Relaxed structures: Al4P2AsSb

Films of Al4P2AsSb with (11-20) faces were cut to different thicknesses. Each has the bulk's composition, and bare surfaces. Indices refer to the conventional cell of the ordered crystal (R3m). The in-plane lattice was held at the bulk's, and all atoms relaxed.

The (11-20) surface of Al4P2AsSb (R3m), 4.1 Å film, relaxed in PBE (VASP):
16
Lattice="13.5046 0.0017 0 -1.2194 6.9196 0 0 0 15.0286" pbc="T T F"
Sb 9.092 0.243 5.956
As 11.65 5.301 6.267
P 5.339 2.051 6.475
P 1.758 3.656 6.485
Al 6.721 0.307 7.221
Al 3.154 1.966 7.302
Al -0.43 3.593 7.316
Al 9.396 5.378 7.257
Al 0.179 0.133 7.713
Al 2.544 5.426 7.726
Al 10.006 1.918 7.771
Al 6.112 3.766 7.807
P 2.367 0.196 8.544
P 4.729 5.511 8.554
As 12.259 1.841 8.761
Sb 8.482 3.703 9.073

The (11-20) surface of Al4P2AsSb (R3m), 6.1 Å film, relaxed in PBE (VASP):
24
Lattice="13.5046 0.0017 0 -1.2194 6.9196 0 0 0 17.0572" pbc="T T F"
Sb 9.146 0.52 6.002
As 11.848 5.658 6.272
P 5.368 2.125 6.426
P 1.886 3.86 6.449
Al 9.455 5.409 6.761
Al 6.64 0.206 6.935
Al -0.393 3.669 6.94
Al 3.114 1.932 6.992
P 2.404 0.245 8.529
Al 9.816 1.383 8.529
As 12.28 1.945 8.529
Al 5.798 3.231 8.529
Sb 8.47 3.691 8.529
Al 2.359 5.006 8.529
P 4.744 5.459 8.529
Al 12.324 6.686 8.529
Al 6.64 0.206 10.122
Al 3.114 1.932 10.065
Al -0.393 3.669 10.117
Al 9.455 5.409 10.296
P 5.368 2.125 10.631
P 1.886 3.86 10.608
As 11.848 5.658 10.785
Sb 9.146 0.52 11.055

The (11-20) surface of Al4P2AsSb (R3m), 8.1 Å film, relaxed in PBE (VASP):
32
Lattice="13.5046 0.0017 0 -1.2194 6.9196 0 0 0 19.0858" pbc="T T F"
Sb 9.111 0.486 5.845
As 11.861 5.669 6.255
P 5.366 2.127 6.496
P 1.906 3.864 6.48
Al 9.467 5.505 6.819
Al -0.357 3.732 7.044
Al 6.697 0.262 7.059
Al 3.134 1.975 7.161
Al 9.878 1.526 8.223
Al -1.17 6.768 8.432
Al 5.862 3.334 8.473
Al 2.386 5.077 8.463
P 2.415 0.285 8.632
As 12.309 2.012 8.557
Sb 8.519 3.776 8.574
P 4.754 5.514 8.586
Sb 9.128 0.316 10.511
P 5.364 2.054 10.5
P 1.805 3.745 10.454
As 11.699 5.472 10.529
Al 2.996 1.617 10.623
Al 5.252 6.794 10.613
Al -0.56 3.308 10.654
Al 9.269 4.985 10.863
Al 2.525 5.434 11.925
Al 0.253 0.272 12.042
Al 6.087 3.722 12.027
Al 10.077 2.045 12.266
P 2.515 0.404 12.605
P 4.756 5.587 12.59
As 12.471 2.209 12.831
Sb 8.502 3.946 13.241

The (11-20) surface of Al4P2AsSb (R3m), 10.1 Å film, relaxed in PBE (VASP):
40
Lattice="13.5046 0.0017 0 -1.2194 6.9196 0 0 0 21.1143" pbc="T T F"
Sb 9.108 0.545 5.859
As 11.9 5.721 6.256
P 5.38 2.141 6.526
P 1.931 3.897 6.536
Al 9.488 5.545 6.715
Al -0.343 3.767 7.027
Al 6.7 0.268 7.071
Al 3.152 1.993 7.169
Al 9.877 1.553 8.263
Sb 8.507 3.796 8.393
As 12.318 2.027 8.514
Al 5.861 3.335 8.526
Al -1.145 6.794 8.457
P 2.427 0.295 8.624
Al 2.387 5.079 8.551
P 4.754 5.51 8.599
Sb 9.133 0.375 10.557
Al 2.983 1.641 10.557
P 5.358 2.09 10.557
Al -0.55 3.348 10.557
P 1.833 3.802 10.557
Al 9.344 5.072 10.557
As 11.775 5.549 10.557
Al 5.259 6.824 10.557
P 2.427 0.295 12.49
P 4.754 5.51 12.515
As 12.318 2.027 12.601
Al 5.861 3.335 12.588
Al 2.387 5.079 12.563
Sb 8.507 3.796 12.721
Al -1.145 6.794 12.657
Al 9.877 1.553 12.851
Al 3.152 1.993 13.945
Al 6.7 0.268 14.043
Al -0.343 3.767 14.087
Al 9.488 5.545 14.4
P 5.38 2.141 14.588
P 1.931 3.897 14.578
As 11.9 5.721 14.858
Sb 9.108 0.545 15.255
